Relaxed structures: Na2InCrO4

Biaxial strain was applied to Na2InCrO4 in the (001) plane. Positive strain is tensile. Indices refer to the conventional cell of the ordered crystal (C2/m). The atoms and the rest of the lattice relaxed, so that the only stress is the imposed one.

Na2InCrO4 (C2/m), -1.5% biaxial strain in the (001) plane, spin-polarized, relaxed in PBE (VASP):
{"group": "C2/m", "cell": {"a": 10.847, "b": 3.104, "c": 5.529, "beta": 99.05}, "sites": [["Cr", "2a", 0, 0, 0], ["In", "2d", 0, 0.5, 0.5], ["Na", "4i", 0.2493, 0, 0.7592], ["O", "4i", 0.0999, 0.5, 0.8835], ["O", "4i", 0.1064, 0, 0.3453]]}

Na2InCrO4 (C2/m), -0.75% biaxial strain in the (001) plane, spin-polarized, relaxed in PBE (VASP):
{"group": "C2/m", "cell": {"a": 10.93, "b": 3.128, "c": 5.507, "beta": 99.15}, "sites": [["Cr", "2a", 0, 0, 0], ["In", "2d", 0, 0.5, 0.5], ["Na", "4i", 0.2495, 0, 0.7586], ["O", "4i", 0.0994, 0.5, 0.8841], ["O", "4i", 0.1059, 0, 0.3461]]}

Na2InCrO4 (C2/m), +0.75% biaxial strain in the (001) plane, spin-polarized, relaxed in PBE (VASP):
{"group": "C2/m", "cell": {"a": 11.095, "b": 3.175, "c": 5.468, "beta": 99.46}, "sites": [["Cr", "2a", 0, 0, 0], ["In", "2d", 0, 0.5, 0.5], ["Na", "4i", 0.25, 0.5, 0.2428], ["O", "4i", 0.0983, 0.5, 0.8855], ["O", "4i", 0.105, 0, 0.348]]}

Na2InCrO4 (C2/m), +1.5% biaxial strain in the (001) plane, spin-polarized, relaxed in PBE (VASP):
{"group": "C2/m", "cell": {"a": 11.178, "b": 3.199, "c": 5.45, "beta": 99.68}, "sites": [["Cr", "2a", 0, 0, 0], ["In", "2d", 0, 0.5, 0.5], ["Na", "4i", 0.2497, 0.5, 0.2436], ["O", "4i", 0.0977, 0.5, 0.8863], ["O", "4i", 0.1045, 0, 0.3492]]}

Na2InCrO4 (C2/m), +1.5% biaxial strain in the (001) plane, other dimensions held, spin-polarized, relaxed in PBE (VASP):
{"group": "C2/m", "cell": {"a": 11.178, "b": 3.199, "c": 5.489, "beta": 99.42}, "sites": [["Cr", "2a", 0, 0, 0], ["In", "2d", 0, 0.5, 0.5], ["Na", "4i", 0.2493, 0.5, 0.2425], ["O", "4i", 0.0974, 0.5, 0.8852], ["O", "4i", 0.1039, 0, 0.3477]]}
